Relaxed structures: Cu2ZrP2

In Cu2ZrP2, every P atom was replaced by N, Sb or Bi. Each began in the structure of Cu2ZrP2, and the atoms and the lattice relaxed within its symmetry.

Cu2ZrP2 (P-3m1), relaxed in PBEsol (VASP):
{"group": "P-3m1", "cell": {"a": 3.776, "c": 6.093}, "sites": [["Cu", "2d", "1/3", "2/3", 0.6413], ["P", "2d", "1/3", "2/3", 0.2524], ["Zr", "1a", 0, 0, 0]]}
